Relaxed structures from a DFT study of interstitial Pd in Y2O3 (Ia-3)

They can include metastable forms and reference structures, such as a clean host or a free molecule. Learned potentials proposed many of the starting structures, and made any amorphous part.

A periodic cell (O96PdY64, charge +4), relaxed in r2SCAN:
161
Lattice="-10.6087 -10.6087 0 -10.6087 0 -10.6087 0 -10.6087 -10.6087" pbc="T T T"
O -12.31 -12.058 -19.943
O -14.639 -14.213 -19.768
O -17.275 -16.916 -19.743
Y -13.568 -16.151 -18.587
Pd -13.262 -13.261 -18.565
Y -12.956 -10.371 -18.544
Y -16.152 -13.282 -18.259
Y -10.579 -7.937 -18.204
O -14.464 -11.883 -17.613
O -17.284 -14.918 -17.387
O -11.884 -12.308 -17.363
O -9.248 -9.606 -17.388
O -16.964 -19.709 -17.3
O -14.856 -17.402 -17.296
O -14.214 -14.464 -17.188
O -19.723 -17.306 -16.951
O -12.084 -9.238 -16.908
Y -13.241 -18.252 -15.884
Y -15.954 -15.984 -15.879
Y -18.585 -13.622 -15.883
Y -7.95 -8.31 -15.918
Y -10.575 -10.568 -15.842
Y -13.283 -12.954 -15.675
O -14.428 -19.831 -14.872
O -17.394 -17.287 -14.891
O -9.128 -11.984 -14.874
O -14.439 -9.247 -14.91
O -12.122 -14.557 -14.836
O -16.917 -14.439 -14.551
O -11.648 -17.406 -14.539
O -14.919 -12.083 -14.543
O -9.587 -9.128 -14.54
O -11.648 -6.8 -14.521
O -14.539 -16.953 -14.432
O -19.825 -14.875 -14.418
O -9.235 -14.874 -14.42
O -11.992 -11.666 -14.425
O -6.693 -9.554 -14.422
Y -15.917 -18.578 -13.596
Y -10.581 -13.281 -13.575
Y -18.212 -15.908 -13.254
Y -2.988 -10.589 -13.296
Y -12.9 -5.334 -13.28
Y -12.926 -15.933 -13.226
Y -13.623 -10.579 -13.242
Y -8.292 -10.606 -13.248
Y -10.607 -18.552 -12.926
Y -15.927 -13.264 -12.896
Y -5.334 -13.24 -12.947
Y -10.614 -7.963 -12.907
O -11.984 -20.178 -12.09
O -9.221 -16.968 -12.1
O -14.542 -14.864 -12.108
O -17.306 -11.647 -12.104
O -6.68 -11.648 -12.102
O -11.996 -9.558 -12.117
O -9.236 -6.327 -12.089
O -11.648 -14.43 -11.981
O -20.215 -12.083 -11.971
O -9.568 -12.095 -11.995
O -14.876 -9.113 -12.002
O -4.266 -9.116 -11.984
O -6.36 -6.796 -11.998
O -11.604 -3.83 -11.979
O -12.095 -17.299 -11.65
O -17.422 -14.527 -11.659
O -14.427 -11.979 -11.668
O -3.793 -11.964 -11.687
O -9.118 -9.22 -11.664
O -6.786 -14.538 -11.648
O -12.084 -6.666 -11.612
Y -13.24 -2.959 -10.846
Y -7.964 -18.211 -10.604
Y -15.911 -15.907 -10.607
Y -10.612 -15.91 -10.602
Y -13.258 -13.598 -10.603
Y -18.547 -12.9 -10.639
Y -7.992 -12.925 -10.629
Y -15.914 -10.608 -10.609
Y -10.616 -10.611 -10.606
Y -5.316 -10.598 -10.62
Y -13.258 -8.322 -10.622
Y -2.673 -8.27 -10.638
Y -7.944 -7.622 -10.612
Y -10.538 -5.339 -10.65
O -9.111 -14.541 -9.56
O -12.105 -11.981 -9.566
O -17.409 -9.216 -9.571
O -6.798 -9.234 -9.57
O -14.439 -6.675 -9.614
O -3.822 -6.676 -9.57
O -9.121 -3.922 -9.551
O -6.383 -12.121 -9.253
O -9.559 -17.421 -9.222
O -14.871 -14.418 -9.237
O -16.973 -12.096 -9.238
O -11.658 -9.11 -9.237
O -1.058 -9.12 -9.226
O -9.57 -6.786 -9.234
O -11.982 -14.87 -9.113
O -9.237 -11.648 -9.126
O -14.543 -9.549 -9.122
O -3.95 -9.531 -9.097
O -6.691 -6.346 -9.123
O -9.239 -0.995 -9.135
O -12.059 -4.029 -8.908
Y -10.615 -13.258 -8.294
Y -15.944 -7.976 -8.318
Y -5.325 -7.922 -8.292
Y -10.372 -2.631 -8.263
Y -8.322 -15.926 -7.96
Y -18.201 -10.596 -7.953
Y -12.924 -10.614 -7.954
Y -7.644 -10.58 -7.977
Y -2.99 -5.299 -7.96
Y -8.271 -5.333 -7.936
Y -10.589 -7.991 -7.621
Y -5.3 -2.655 -7.62
O -14.542 -11.651 -6.8
O -9.223 -9.567 -6.791
O -11.965 -6.382 -6.817
O -1.372 -6.364 -6.792
O -6.677 -4.265 -6.787
O -9.55 -14.426 -6.675
O -11.652 -12.104 -6.677
O -6.344 -9.127 -6.679
O -4.256 -6.803 -6.676
O -9.532 -3.792 -6.66
O -6.793 -11.991 -6.362
O -6.804 -1.372 -6.354
O -12.092 -9.237 -6.343
O -9.116 -6.679 -6.344
O -3.81 -3.932 -6.347
Y -13.265 -12.924 -5.31
Y -15.911 -10.612 -5.311
Y -10.612 -10.615 -5.307
Y -5.376 -10.574 -5.264
Y -7.97 -8.291 -5.301
Y -2.656 -7.591 -5.291
Y -10.598 -5.315 -5.294
Y -5.299 -5.302 -5.307
Y -0.001 -5.304 -5.304
Y -7.923 -2.987 -5.285
O -9.101 -11.995 -4.254
O -6.797 -6.693 -4.25
O -1.488 -3.933 -4.245
O -9.555 -9.117 -3.916
O -6.346 -3.818 -3.918
O -4.266 -1.483 -3.933
O -11.981 -11.657 -3.806
O -6.679 -9.586 -3.824
O -3.918 -6.355 -3.797
Y -10.597 -13.257 -3.018
Y -5.3 -7.95 -3.006
Y -8.311 -10.613 -2.659
Y -7.622 -5.307 -2.665
O -3.923 -4.247 -1.488
O -6.327 -6.785 -1.374
O -9.129 -9.235 -1.022
Y -5.34 -5.345 -0.072
Y -10.569 -10.537 -0.035

A periodic cell (O96PdY64), relaxed in r2SCAN:
161
Lattice="-10.6087 -10.6087 0 -10.6087 0 -10.6087 0 -10.6087 -10.6087" pbc="T T T"
O -12.148 -12.007 -20.194
O -14.881 -14.428 -19.84
O -17.295 -16.961 -19.721
Y -13.612 -15.918 -18.567
Y -12.923 -10.608 -18.565
Pd -9.905 -10.609 -18.563
Y -15.91 -13.254 -18.222
Y -10.645 -7.859 -18.208
O -17.279 -14.863 -17.403
O -14.54 -11.65 -17.404
O -16.926 -19.711 -17.277
O -14.866 -17.401 -17.29
O -11.68 -12.131 -17.272
O -9.285 -9.328 -17.166
O -14.412 -14.532 -16.961
O -19.71 -17.214 -16.93
O -12.151 -9.209 -16.937
Y -13.254 -18.217 -15.914
Y -15.897 -15.898 -15.909
Y -18.557 -13.595 -15.917
Y -13.263 -12.922 -15.909
Y -5.284 -10.604 -15.876
Y -10.656 -10.566 -15.811
Y -7.948 -8.245 -15.847
O -14.406 -19.834 -14.862
O -12.094 -14.537 -14.867
O -9.127 -11.969 -14.856
O -14.427 -9.221 -14.86
O -17.372 -17.264 -14.847
O -11.644 -17.405 -14.539
O -16.947 -14.412 -14.539
O -14.871 -12.094 -14.537
O -9.548 -9.102 -14.451
O -11.648 -6.793 -14.527
O -14.518 -16.949 -14.421
O -19.827 -14.862 -14.414
O -9.232 -14.864 -14.425
O -12 -11.664 -14.384
O -6.669 -9.548 -14.398
Y -15.89 -18.554 -13.592
Y -10.604 -13.265 -13.595
Y -18.21 -15.912 -13.261
Y -12.903 -15.912 -13.261
Y -13.611 -10.602 -13.261
Y -3.002 -10.614 -13.261
Y -12.919 -5.303 -13.261
Y -8.295 -10.604 -13.238
Y -10.604 -18.56 -12.927
Y -15.89 -13.271 -12.93
Y -5.314 -13.264 -12.92
Y -10.611 -7.952 -12.892
O -11.999 -20.161 -12.137
O -9.232 -16.96 -12.096
O -14.518 -14.876 -12.101
O -20.157 -12.114 -12.069
O -17.278 -11.668 -12.124
O -6.678 -11.654 -12.095
O -11.99 -9.57 -12.098
O -9.219 -6.354 -12.107
O -11.644 -14.419 -11.982
O -9.565 -12.101 -11.98
O -14.866 -9.111 -11.99
O -4.263 -9.123 -11.984
O -6.339 -6.805 -11.982
O -11.648 -3.814 -11.994
O -12.094 -17.287 -11.654
O -17.371 -14.561 -11.674
O -6.806 -14.535 -11.653
O -14.406 -11.991 -11.66
O -3.818 -11.995 -11.661
O -12.114 -6.685 -11.651
O -9.115 -9.236 -11.62
Y -18.557 -12.971 -10.675
Y -7.976 -18.238 -10.595
Y -15.897 -15.927 -10.613
Y -10.602 -15.907 -10.608
Y -5.319 -15.915 -10.612
Y -13.254 -13.608 -10.607
Y -7.957 -12.914 -10.604
Y -15.893 -10.612 -10.646
Y -10.61 -10.61 -10.602
Y -5.299 -10.614 -10.603
Y -13.258 -8.304 -10.607
Y -2.655 -8.294 -10.613
Y -7.948 -7.621 -10.604
Y -10.606 -5.329 -10.621
Y -13.276 -3.013 -10.622
O -9.115 -14.525 -9.564
O -12.104 -11.989 -9.562
O -17.346 -9.22 -9.59
O -6.793 -9.236 -9.563
O -14.422 -6.682 -9.571
O -3.803 -6.684 -9.56
O -9.102 -4.001 -9.591
O -9.28 -1.277 -9.353
O -9.566 -17.378 -9.218
O -14.866 -14.425 -9.232
O -16.925 -12.114 -9.245
O -6.348 -12.103 -9.229
O -11.655 -9.117 -9.227
O -1.072 -9.084 -9.25
O -9.562 -6.823 -9.233
O -11.986 -14.874 -9.113
O -9.231 -11.651 -9.112
O -14.534 -9.572 -9.119
O -3.932 -9.566 -9.117
O -6.67 -6.353 -9.118
O -12.006 -4.304 -9.142
Y -10.608 -13.258 -8.299
Y -5.301 -7.962 -8.3
Y -15.889 -7.934 -8.312
Y -10.644 -2.748 -8.314
Y -8.291 -15.891 -7.95
Y -17.964 -10.609 -7.958
Y -12.917 -10.608 -7.956
Y -7.614 -10.608 -7.956
Y -8.291 -5.325 -7.962
Y -3.004 -5.298 -7.954
Y -10.608 -7.958 -7.613
Y -5.28 -2.674 -7.601
O -14.534 -11.644 -6.793
O -9.232 -9.565 -6.801
O -11.986 -6.342 -6.799
O -1.398 -6.303 -6.77
O -6.686 -4.255 -6.8
O -9.562 -14.393 -6.679
O -11.655 -12.099 -6.685
O -6.348 -9.113 -6.684
O -4.273 -6.788 -6.682
O -9.566 -3.839 -6.694
O -6.792 -11.98 -6.35
O -12.104 -9.227 -6.349
O -9.115 -6.691 -6.348
O -3.814 -3.925 -6.341
O -6.738 -1.388 -6.324
Y -10.606 -15.887 -5.291
Y -13.258 -12.912 -5.306
Y -10.61 -10.606 -5.31
Y -5.299 -10.603 -5.309
Y -7.956 -8.302 -5.308
Y -2.668 -7.594 -5.29
Y -10.602 -5.309 -5.305
Y -5.32 -5.3 -5.3
Y -7.976 -2.977 -5.318
O -9.115 -11.98 -4.292
O -6.806 -6.681 -4.259
O -1.505 -3.922 -4.262
O -9.565 -9.115 -3.933
O -6.365 -3.802 -3.932
O -4.258 -1.496 -3.922
O -11.99 -11.646 -3.814
O -6.679 -9.561 -3.817
O -3.941 -6.337 -3.803
Y -10.611 -13.263 -3.02
Y -5.314 -7.952 -2.993
Y -8.295 -10.612 -2.674
Y -7.621 -5.303 -2.652
O -3.941 -4.27 -1.501
O -6.365 -6.805 -1.372
O -9.126 -9.246 -1.056
Y -10.654 -10.648 -0.099

A periodic cell (O96PdY64, charge -2), relaxed in r2SCAN:
161
Lattice="-10.6087 -10.6087 0 -10.6087 0 -10.6087 0 -10.6087 -10.6087" pbc="T T T"
O -12.102 -11.994 -20.179
O -14.865 -14.416 -19.843
O -17.3 -16.944 -19.748
Y -13.593 -15.919 -18.571
Y -12.908 -10.623 -18.567
Y -15.892 -13.269 -18.224
Y -10.608 -7.97 -18.229
O -17.294 -14.879 -17.441
O -14.524 -11.656 -17.419
O -9.234 -9.562 -17.43
O -16.956 -19.717 -17.289
O -14.862 -17.398 -17.3
O -11.647 -12.108 -17.306
O -19.726 -17.278 -16.976
O -14.414 -14.538 -16.963
O -12.104 -9.242 -16.958
Y -13.254 -18.229 -15.921
Y -15.909 -15.92 -15.934
Y -10.598 -15.88 -15.876
Y -18.574 -13.615 -15.95
Y -13.239 -12.928 -15.915
Y -15.886 -10.62 -15.899
Y -10.593 -10.625 -15.921
Y -5.318 -10.609 -15.88
Y -7.952 -8.291 -15.944
O -17.404 -17.287 -14.899
O -9.115 -11.988 -14.883
O -14.406 -9.242 -14.866
O -14.411 -19.829 -14.845
O -12.101 -14.526 -14.847
O -16.981 -14.433 -14.583
O -14.87 -12.127 -14.595
O -9.559 -9.107 -14.598
O -11.641 -6.765 -14.57
O -11.645 -17.411 -14.53
O -19.845 -14.879 -14.464
O -11.969 -11.655 -14.451
O -14.539 -16.956 -14.445
O -9.232 -14.841 -14.375
O -6.675 -9.527 -14.427
Y -15.908 -18.562 -13.622
Y -10.638 -13.209 -13.482
Y -18.234 -15.916 -13.293
Y -12.915 -15.926 -13.259
Y -13.552 -10.62 -13.254
Y -8.257 -10.612 -13.319
Y -2.991 -10.615 -13.266
Y -12.905 -5.297 -13.264
Y -15.94 -13.278 -12.966
Y -10.572 -7.907 -12.985
Y -10.601 -18.588 -12.925
Y -5.286 -13.271 -12.91
O -11.919 -9.417 -12.201
O -11.978 -20.197 -12.112
O -9.225 -16.986 -12.102
O -14.61 -14.972 -12.117
O -17.276 -11.697 -12.086
O -6.632 -11.651 -12.12
O -9.227 -6.285 -12.093
O -11.664 -14.526 -12
O -20.179 -12.104 -12.004
O -9.404 -12.044 -11.99
O -14.827 -9.182 -11.957
O -4.263 -9.12 -11.993
O -6.387 -6.84 -12.025
O -11.637 -3.79 -11.989
O -14.441 -12.102 -11.857
O -8.967 -9.117 -11.825
O -12.107 -17.336 -11.654
O -17.438 -14.573 -11.679
O -12.085 -6.638 -11.667
O -6.783 -14.549 -11.649
O -3.79 -11.985 -11.633
Y -7.926 -18.268 -10.607
Y -10.636 -15.937 -10.627
Y -18.571 -12.934 -10.62
Y -7.922 -12.937 -10.619
Pd -12.407 -11.53 -10.6
Y -5.303 -10.614 -10.621
Y -13.204 -8.31 -10.621
Y -2.651 -8.335 -10.614
Y -7.954 -7.575 -10.614
Y -5.364 -5.401 -10.631
Y -15.892 -5.321 -10.614
Y -10.604 -5.303 -10.599
Y -13.249 -3 -10.607
Y -10.603 -0.016 -10.615
Y -13.515 -13.788 -10.507
Y -10.234 -10.361 -10.506
Y -15.698 -10.816 -10.433
O -9.134 -14.551 -9.603
O -17.37 -9.264 -9.551
O -6.832 -9.253 -9.571
O -3.822 -6.771 -9.577
O -14.393 -6.64 -9.591
O -9.115 -3.933 -9.548
O -9.557 -17.435 -9.241
O -17.113 -12.152 -9.203
O -6.32 -12.108 -9.232
O -1.043 -9.129 -9.235
O -11.567 -9.032 -9.227
O -9.559 -6.791 -9.218
O -12.044 -14.887 -9.101
O -15.057 -14.729 -9.15
O -14.389 -12.153 -9.138
O -9.166 -11.678 -9.072
O -3.934 -9.601 -9.112
O -14.505 -9.384 -9.059
O -6.7 -6.404 -9.102
O -11.983 -4.255 -9.111
O -9.271 -1.036 -9.117
Y -10.622 -13.268 -8.372
Y -5.308 -7.989 -8.299
Y -15.921 -7.94 -8.309
Y -10.599 -2.658 -8.298
Y -8.31 -15.918 -7.992
Y -13.055 -10.665 -8.003
Y -18.224 -10.621 -7.97
Y -7.571 -10.623 -7.922
Y -3.041 -5.371 -7.937
Y -8.279 -5.291 -7.932
Y -15.766 -13.156 -7.709
Y -10.613 -7.942 -7.575
O -11.656 -12.12 -6.757
O -9.205 -9.563 -6.805
O -1.383 -6.38 -6.805
O -11.979 -6.319 -6.774
O -6.682 -4.284 -6.767
O -9.577 -14.409 -6.737
O -6.334 -9.129 -6.671
O -4.272 -6.834 -6.665
O -9.561 -3.804 -6.667
O -14.496 -11.563 -6.571
O -6.772 -12.002 -6.339
O -12.087 -9.224 -6.329
O -9.1 -6.668 -6.312
O -3.775 -3.93 -6.339
O -6.772 -1.369 -6.34
Y -10.629 -15.894 -5.35
Y -10.609 -10.616 -5.351
Y -13.26 -12.903 -5.296
Y -7.941 -8.303 -5.289
Y -2.648 -7.627 -5.289
Y -5.306 -5.288 -5.307
Y -7.928 -2.99 -5.31
O -9.099 -11.996 -4.279
O -1.476 -3.92 -4.259
O -6.782 -6.695 -4.24
O -9.554 -9.135 -3.935
O -6.337 -3.819 -3.911
O -4.251 -1.501 -3.871
O -11.968 -11.648 -3.83
O -6.665 -9.576 -3.804
O -3.915 -6.366 -3.792
Y -10.597 -13.26 -3.013
Y -5.274 -7.996 -2.952
Y -8.267 -10.632 -2.639
Y -7.612 -5.311 -2.647
O -3.91 -4.261 -1.494
O -6.335 -6.814 -1.372
O -9.108 -9.25 -1.051

A periodic cell (O96PdY64, charge -3, atomic moments summing to 0.6 μB), relaxed in r2SCAN:
161
Lattice="-10.6087 -10.6087 0 -10.6087 0 -10.6087 0 -10.6087 -10.6087" pbc="T T T"
O -12.1 -11.982 -20.178
O -17.297 -16.934 -19.751
O -14.867 -14.402 -19.846
Y -13.581 -15.914 -18.571
Y -12.893 -10.612 -18.565
Y -15.906 -13.242 -18.231
Y -10.6 -7.962 -18.226
O -17.289 -14.868 -17.446
O -14.519 -11.643 -17.427
O -9.232 -9.557 -17.426
O -16.953 -19.709 -17.291
O -14.852 -17.391 -17.302
O -11.645 -12.101 -17.302
O -19.718 -17.275 -16.975
O -14.414 -14.528 -16.968
O -12.099 -9.232 -16.957
Y -18.566 -13.599 -15.955
Y -13.228 -18.228 -15.941
Y -15.905 -15.914 -15.936
Y -10.593 -15.893 -15.893
Y -13.245 -12.921 -15.918
Y -15.901 -10.614 -15.924
Y -10.593 -10.617 -15.917
Y -5.309 -10.595 -15.88
Y -7.946 -8.287 -15.941
O -14.399 -19.821 -14.853
O -17.399 -17.285 -14.896
O -12.099 -14.524 -14.861
O -9.116 -11.98 -14.889
O -14.411 -9.235 -14.877
O -16.98 -14.433 -14.585
O -14.88 -12.122 -14.607
O -9.559 -9.098 -14.608
O -11.639 -6.759 -14.571
O -11.635 -17.408 -14.532
O -14.533 -16.95 -14.451
O -19.841 -14.879 -14.456
O -11.97 -11.653 -14.452
O -9.225 -14.84 -14.38
O -6.667 -9.519 -14.429
Y -15.903 -18.553 -13.611
Y -10.629 -13.204 -13.481
Y -18.235 -15.932 -13.276
Y -12.912 -15.918 -13.264
Y -13.56 -10.614 -13.26
Y -8.247 -10.609 -13.314
Y -2.98 -10.604 -13.272
Y -12.9 -5.287 -13.264
Y -15.942 -13.278 -12.971
Y -10.567 -7.902 -12.983
Y -10.59 -18.578 -12.92
Y -5.272 -13.262 -12.912
O -11.933 -9.405 -12.212
O -11.964 -20.189 -12.114
O -9.216 -16.977 -12.101
O -14.611 -14.968 -12.115
O -17.275 -11.693 -12.087
O -6.609 -11.645 -12.127
O -9.233 -6.283 -12.074
O -11.654 -14.524 -12.009
O -20.182 -12.095 -12
O -9.38 -12.05 -11.995
O -14.842 -9.18 -11.966
O -4.23 -9.111 -12.001
O -6.393 -6.852 -12.011
O -11.647 -3.767 -11.994
O -14.445 -12.097 -11.864
O -8.961 -9.114 -11.858
O -12.1 -17.329 -11.659
O -17.439 -14.57 -11.676
O -6.774 -14.545 -11.657
O -3.759 -11.985 -11.653
O -12.087 -6.621 -11.668
Y -7.925 -18.257 -10.606
Y -10.636 -15.927 -10.625
Y -18.572 -12.921 -10.621
Y -7.909 -12.934 -10.616
Pd -12.329 -11.523 -10.635
Y -21.208 -10.616 -10.614
Y -5.263 -10.613 -10.625
Y -13.214 -8.301 -10.628
Y -2.633 -8.329 -10.614
Y -5.374 -5.411 -10.63
Y -15.889 -5.305 -10.612
Y -10.604 -5.272 -10.602
Y -13.248 -2.99 -10.606
Y -13.52 -13.754 -10.502
Y -8.002 -7.622 -10.519
Y -15.696 -10.809 -10.435
Y -10.171 -10.3 -10.44
O -9.122 -14.563 -9.611
O -17.371 -9.257 -9.551
O -6.668 -9.223 -9.613
O -3.807 -6.763 -9.581
O -14.397 -6.627 -9.591
O -9.114 -3.891 -9.544
O -9.553 -17.431 -9.237
O -17.121 -12.143 -9.199
O -6.304 -12.085 -9.246
O -1.021 -9.119 -9.233
O -11.644 -9.021 -9.224
O -9.598 -6.664 -9.199
O -12.044 -14.884 -9.106
O -15.06 -14.727 -9.149
O -14.408 -12.148 -9.136
O -9.142 -11.736 -9.066
O -3.882 -9.595 -9.116
O -14.524 -9.379 -9.067
O -6.703 -6.401 -9.078
O -11.988 -4.228 -9.109
O -9.273 -1.017 -9.112
Y -10.61 -13.261 -8.377
Y -5.276 -7.984 -8.305
Y -15.921 -7.928 -8.308
Y -10.599 -2.643 -8.299
Y -8.306 -15.911 -7.99
Y -13.05 -10.661 -8.032
Y -18.224 -10.61 -7.967
Y -7.606 -10.528 -7.994
Y -3.035 -5.363 -7.939
Y -8.281 -5.271 -7.929
Y -15.77 -13.152 -7.709
Y -10.53 -7.997 -7.629
O -11.656 -12.124 -6.755
O -1.372 -6.371 -6.803
O -11.962 -6.322 -6.791
O -6.677 -4.265 -6.756
O -9.57 -14.412 -6.731
O -9.184 -9.602 -6.689
O -6.331 -9.099 -6.679
O -4.257 -6.818 -6.658
O -9.56 -3.789 -6.666
O -14.493 -11.558 -6.574
O -6.784 -11.981 -6.356
O -12.067 -9.228 -6.335
O -9.079 -6.669 -6.312
O -3.772 -3.92 -6.338
O -6.773 -1.356 -6.336
Y -10.617 -15.889 -5.344
Y -13.253 -12.897 -5.298
Y -10.611 -10.615 -5.333
Y -7.941 -8.304 -5.274
Y -2.646 -7.619 -5.29
Y -5.303 -5.282 -5.308
Y -7.927 -2.983 -5.306
O -9.092 -12 -4.257
O -1.47 -3.918 -4.263
O -6.773 -6.684 -4.234
O -9.552 -9.131 -3.902
O -6.33 -3.809 -3.91
O -4.249 -1.49 -3.876
O -11.97 -11.655 -3.816
O -6.662 -9.576 -3.804
O -3.909 -6.36 -3.789
Y -10.593 -13.257 -3.011
Y -5.277 -7.99 -2.958
Y -8.267 -10.626 -2.635
Y -7.605 -5.305 -2.65
O -3.906 -4.259 -1.492
O -6.329 -6.806 -1.369
O -9.101 -9.244 -1.038

A periodic cell (O96PdY64, charge -1, atomic moments summing to 0.6 μB), relaxed in r2SCAN:
161
Lattice="-10.6087 -10.6087 0 -10.6087 0 -10.6087 0 -10.6087 -10.6087" pbc="T T T"
O -12.093 -11.975 -20.165
O -14.857 -14.411 -19.846
O -17.3 -16.924 -19.726
Y -13.589 -15.898 -18.576
Y -12.935 -10.613 -18.575
Y -10.585 -7.983 -18.28
Y -15.918 -13.265 -18.232
O -16.949 -19.658 -17.386
O -17.299 -14.863 -17.412
O -14.547 -11.663 -17.413
O -9.287 -9.599 -17.384
O -14.852 -17.391 -17.312
O -11.684 -12.109 -17.277
O -19.726 -17.304 -16.966
O -14.43 -14.541 -16.965
O -12.119 -9.24 -16.96
Pd -8.098 -11.18 -16.639
Y -13.27 -18.225 -15.926
Y -15.926 -15.925 -15.938
Y -18.568 -13.609 -15.919
Y -13.28 -12.94 -15.917
Y -10.702 -10.615 -15.86
Y -7.944 -8.305 -15.931
O -14.396 -19.827 -14.854
O -17.413 -17.29 -14.877
O -12.128 -14.561 -14.867
O -14.414 -9.241 -14.884
O -9.168 -12.107 -14.743
O -11.685 -17.428 -14.536
O -16.955 -14.426 -14.544
O -14.884 -12.11 -14.546
O -9.573 -9.132 -14.532
O -11.644 -6.801 -14.541
O -14.55 -16.949 -14.438
O -9.274 -14.974 -14.364
O -19.841 -14.876 -14.429
O -12.019 -11.696 -14.398
O -6.658 -9.533 -14.405
Y -15.911 -18.559 -13.601
Y -10.638 -13.302 -13.573
Y -18.223 -15.915 -13.271
Y -12.947 -15.926 -13.257
Y -13.604 -10.614 -13.272
Y -8.292 -10.634 -13.28
Y -2.987 -10.61 -13.254
Y -12.911 -5.303 -13.264
Y -10.619 -18.566 -12.928
Y -15.915 -13.272 -12.928
Y -5.301 -13.265 -12.942
Y -10.593 -7.956 -12.925
O -11.993 -20.151 -12.103
O -9.262 -16.962 -12.078
O -14.557 -14.884 -12.092
O -17.269 -11.663 -12.099
O -6.681 -11.663 -12.115
O -11.969 -9.568 -12.123
O -9.225 -6.345 -12.104
O -11.706 -14.423 -11.974
O -20.161 -12.097 -12.004
O -9.578 -12.12 -11.964
O -14.822 -9.125 -12.006
O -4.273 -9.117 -11.987
O -6.348 -6.793 -11.989
O -11.643 -3.809 -11.991
O -12.124 -17.286 -11.658
O -17.414 -14.538 -11.662
O -14.392 -12.01 -11.684
O -9.101 -9.243 -11.668
O -12.082 -6.676 -11.661
O -6.796 -14.537 -11.633
O -3.812 -11.986 -11.642
Y -10.594 -21.159 -10.599
Y -8.028 -18.211 -10.573
Y -10.638 -15.893 -10.61
Y -13.284 -13.612 -10.591
Y -18.564 -12.919 -10.618
Y -7.958 -12.92 -10.612
Y -15.834 -10.628 -10.622
Y -10.599 -10.617 -10.622
Y -5.311 -10.615 -10.618
Y -13.232 -8.297 -10.625
Y -2.675 -8.29 -10.613
Y -7.958 -7.62 -10.619
Y -10.601 -5.291 -10.608
Y -5.325 -5.299 -10.595
Y -13.244 -2.982 -10.607
O -17.185 -9.1 -9.809
O -9.133 -14.509 -9.573
O -12.103 -11.988 -9.578
O -6.807 -9.236 -9.572
O -14.383 -6.657 -9.591
O -3.828 -6.673 -9.563
O -9.099 -3.932 -9.559
O -9.637 -17.291 -9.218
O -14.911 -14.405 -9.214
O -6.351 -12.104 -9.235
O -16.995 -12.007 -9.189
O -11.627 -9.118 -9.245
O -1.12 -9.098 -9.234
O -9.575 -6.81 -9.242
O -9.255 -1.077 -9.202
O -12.013 -14.855 -9.104
O -9.233 -11.647 -9.112
O -14.475 -9.559 -9.131
O -3.955 -9.571 -9.117
O -6.698 -6.364 -9.123
O -11.965 -4.242 -9.109
Y -18.384 -10.279 -8.396
Y -15.87 -7.926 -8.354
Y -10.615 -13.258 -8.305
Y -5.314 -7.96 -8.303
Y -10.576 -2.628 -8.271
Y -8.317 -15.904 -7.966
Y -12.898 -10.611 -7.966
Y -7.614 -10.614 -7.961
Y -8.322 -5.331 -7.957
Y -3.011 -5.299 -7.947
Y -10.606 -7.971 -7.616
Y -5.353 -2.633 -7.563
O -14.519 -11.637 -6.827
O -9.232 -9.579 -6.804
O -11.99 -6.363 -6.811
O -1.383 -6.349 -6.811
O -6.706 -4.346 -6.789
O -9.571 -14.418 -6.686
O -11.648 -12.106 -6.682
O -6.35 -9.121 -6.688
O -4.26 -6.811 -6.683
O -9.605 -3.882 -6.671
O -6.801 -11.991 -6.353
O -12.101 -9.233 -6.352
O -9.127 -6.71 -6.341
O -3.828 -3.926 -6.34
O -6.436 -1.752 -5.804
Y -13.267 -12.915 -5.305
Y -15.87 -10.571 -5.329
Y -10.608 -10.614 -5.304
Y -5.303 -10.613 -5.312
Y -7.956 -8.315 -5.304
Y -2.643 -7.615 -5.315
Y -10.642 -5.343 -5.3
Y -5.297 -5.334 -5.29
Y -0.005 -5.317 -5.323
Y -7.981 -3.202 -5.216
O -9.109 -11.989 -4.272
O -6.798 -6.719 -4.256
O -1.495 -3.929 -4.269
O -9.57 -9.116 -3.943
O -4.204 -1.477 -3.903
O -11.972 -11.649 -3.81
O -6.672 -9.582 -3.816
O -3.915 -6.37 -3.804
O -6.332 -3.938 -3.849
Y -10.603 -13.257 -3
Y -5.303 -7.971 -2.983
Y -8.29 -10.612 -2.655
Y -7.602 -5.361 -2.604
O -3.916 -4.251 -1.501
O -6.336 -6.798 -1.377
O -9.109 -9.218 -1.116
Y -5.304 -5.299 -0.012
